Relaxed structures: Co2MnGa

The crystal structure of Co2MnGa was changed from P4/mmm (form 1) to P4/mmm (form 2) or Fm-3m. The composition was held, and the atoms and the lattice relaxed within each structure's symmetry.

Co2MnGa (P4/mmm), started as P4/mmm (form 1), spin-polarized, relaxed in r2SCAN (VASP):
{"group": "P4/mmm", "cell": {"a": 2.882, "c": 5.643}, "sites": [["Co", "2h", 0.5, 0.5, 0.2513], ["Ga", "1b", 0, 0, 0.5], ["Mn", "1a", 0, 0, 0]]}

Co2MnGa (P4/mmm), started as P4/mmm (form 1), spin-polarized, relaxed in PBEsol (VASP):
{"group": "P4/mmm", "cell": {"a": 2.845, "c": 5.561}, "sites": [["Co", "2h", 0.5, 0.5, 0.243], ["Ga", "1b", 0, 0, 0.5], ["Mn", "1a", 0, 0, 0]]}

Co2MnGa (P4/mmm), started as P4/mmm (form 1), spin-polarized, relaxed in r2SCAN-L (VASP):
{"group": "P4/mmm", "cell": {"a": 2.872, "c": 5.631}, "sites": [["Co", "2h", 0.5, 0.5, 0.2453], ["Ga", "1b", 0, 0, 0.5], ["Mn", "1a", 0, 0, 0]]}

Co2MnGa (P4/mmm), started as P4/mmm (form 1), spin-polarized, relaxed in LDA (SIESTA):
{"group": "P4/mmm", "cell": {"a": 2.82, "c": 5.511}, "sites": [["Co", "2h", 0.5, 0.5, 0.2421], ["Ga", "1b", 0, 0, 0.5], ["Mn", "1a", 0, 0, 0]]}

Co2MnGa (P4/mmm), started as P4/mmm (form 2), spin-polarized, relaxed in r2SCAN (VASP):
{"group": "P4/mmm", "cell": {"a": 3.992, "c": 2.892}, "sites": [["Co", "2e", 0, 0.5, 0.5], ["Ga", "1c", 0.5, 0.5, 0], ["Mn", "1a", 0, 0, 0]]}

Co2MnGa (P4/mmm), started as P4/mmm (form 2), spin-polarized, relaxed in PBEsol (VASP):
{"group": "P4/mmm", "cell": {"a": 3.945, "c": 2.884}, "sites": [["Co", "2e", 0, 0.5, 0.5], ["Ga", "1c", 0.5, 0.5, 0], ["Mn", "1a", 0, 0, 0]]}

Co2MnGa (Fm-3m), spin-polarized, relaxed in r2SCAN-L (VASP):
{"group": "Fm-3m", "cell": {"a": 5.683}, "sites": [["Co", "8c", 0.25, 0.25, 0.25], ["Ga", "4b", 0, 0, 0.5], ["Mn", "4a", 0, 0, 0]]}
